Relaxed structures: Ta3NbW2Ag2

Hydrostatic pressure was applied to Ta3NbW2Ag2. The atoms and the lattice relaxed at each pressure.

Ta3NbW2Ag2 (Pmm2), relaxed in HSE06:
{"group": "Pmm2", "cell": {"a": 3.28, "b": 6.563, "c": 6.448}, "sites": [["Ag", "2g", 0, 0.2529, 0.0007], ["Nb", "1c", 0.5, 0, 0.7297], ["Ta", "1c", 0.5, 0, 0.2675], ["Ta", "1d", 0.5, 0.5, 0.2707], ["Ta", "1d", 0.5, 0.5, 0.7309], ["W", "2g", 0, 0.2496, 0.4999]]}

Ta3NbW2Ag2 (Pmm2), at 3 GPa, relaxed in r2SCAN:
{"group": "Pmm2", "cell": {"a": 3.277, "b": 6.556, "c": 6.35}, "sites": [["Ag", "2g", 0, 0.2537, 0.0009], ["Nb", "1c", 0.5, 0, 0.7339], ["Ta", "1c", 0.5, 0, 0.2643], ["Ta", "1d", 0.5, 0.5, 0.2679], ["Ta", "1d", 0.5, 0.5, 0.7331], ["W", "2g", 0, 0.2497, 0.4995]]}

Ta3NbW2Ag2 (Pmm2), at 3 GPa, relaxed in PBEsol:
{"group": "Pmm2", "cell": {"a": 3.265, "b": 6.519, "c": 6.284}, "sites": [["Ag", "2g", 0, 0.2531, 0.0007], ["Nb", "1c", 0.5, 0, 0.7349], ["Ta", "1c", 0.5, 0, 0.2632], ["Ta", "1d", 0.5, 0.5, 0.2668], ["Ta", "1d", 0.5, 0.5, 0.7344], ["W", "2g", 0, 0.2495, 0.4996]]}

Ta3NbW2Ag2 (Pmm2), at 3 GPa, relaxed in HSE06:
{"group": "Pmm2", "cell": {"a": 3.267, "b": 6.548, "c": 6.39}, "sites": [["Ag", "2g", 0, 0.2533, 0.0006], ["Nb", "1c", 0.5, 0, 0.7311], ["Ta", "1c", 0.5, 0, 0.2661], ["Ta", "1d", 0.5, 0.5, 0.2695], ["Ta", "1d", 0.5, 0.5, 0.7322], ["W", "2g", 0, 0.2495, 0.4999]]}

Ta3NbW2Ag2 (Pmm2), at 6 GPa, relaxed in r2SCAN:
{"group": "Pmm2", "cell": {"a": 3.268, "b": 6.533, "c": 6.302}, "sites": [["Ag", "2g", 0, 0.2535, 0.0008], ["Nb", "1c", 0.5, 0, 0.7349], ["Ta", "1c", 0.5, 0, 0.2633], ["Ta", "1d", 0.5, 0.5, 0.267], ["Ta", "1d", 0.5, 0.5, 0.7341], ["W", "2g", 0, 0.2496, 0.4995]]}

Ta3NbW2Ag2 (Pmm2), at 6 GPa, relaxed in PBEsol:
{"group": "Pmm2", "cell": {"a": 3.255, "b": 6.497, "c": 6.238}, "sites": [["Ag", "2g", 0, 0.2529, 0.0006], ["Nb", "1c", 0.5, 0, 0.7359], ["Ta", "1c", 0.5, 0, 0.2622], ["Ta", "1d", 0.5, 0.5, 0.2658], ["Ta", "1d", 0.5, 0.5, 0.7354], ["W", "2g", 0, 0.2495, 0.4997]]}

Ta3NbW2Ag2 (Pmm2), at 6 GPa, relaxed in HSE06:
{"group": "Pmm2", "cell": {"a": 3.255, "b": 6.532, "c": 6.338}, "sites": [["Ag", "2g", 0, 0.2539, 0.0006], ["Nb", "1c", 0.5, 0, 0.7324], ["Ta", "1c", 0.5, 0, 0.2649], ["Ta", "1d", 0.5, 0.5, 0.2685], ["Ta", "1d", 0.5, 0.5, 0.7333], ["W", "2g", 0, 0.2493, 0.5]]}

Ta3NbW2Ag2 (Pmm2), at 12 GPa, relaxed in r2SCAN:
{"group": "Pmm2", "cell": {"a": 3.249, "b": 6.489, "c": 6.22}, "sites": [["Ag", "2g", 0, 0.2531, 0.0007], ["Nb", "1c", 0.5, 0, 0.7365], ["Ta", "1c", 0.5, 0, 0.2617], ["Ta", "1d", 0.5, 0.5, 0.2653], ["Ta", "1d", 0.5, 0.5, 0.7358], ["W", "2g", 0, 0.2496, 0.4997]]}

Ta3NbW2Ag2 (Pmm2), at 12 GPa, relaxed in PBEsol:
{"group": "Pmm2", "cell": {"a": 3.237, "b": 6.455, "c": 6.16}, "sites": [["Ag", "2g", 0, 0.2525, 0.0004], ["Nb", "1c", 0.5, 0, 0.7374], ["Ta", "1c", 0.5, 0, 0.2608], ["Ta", "1d", 0.5, 0.5, 0.2643], ["Ta", "1d", 0.5, 0.5, 0.737], ["W", "2g", 0, 0.2495, 0.4998]]}

Ta3NbW2Ag2 (Pmm2), at 12 GPa, relaxed in HSE06:
{"group": "Pmm2", "cell": {"a": 3.233, "b": 6.495, "c": 6.254}, "sites": [["Ag", "2g", 0, 0.2542, 0.0004], ["Nb", "1c", 0.5, 0, 0.7343], ["Ta", "1c", 0.5, 0, 0.263], ["Ta", "1d", 0.5, 0.5, 0.2669], ["Ta", "1d", 0.5, 0.5, 0.7347], ["W", "2g", 0, 0.2491, 0.5001]]}
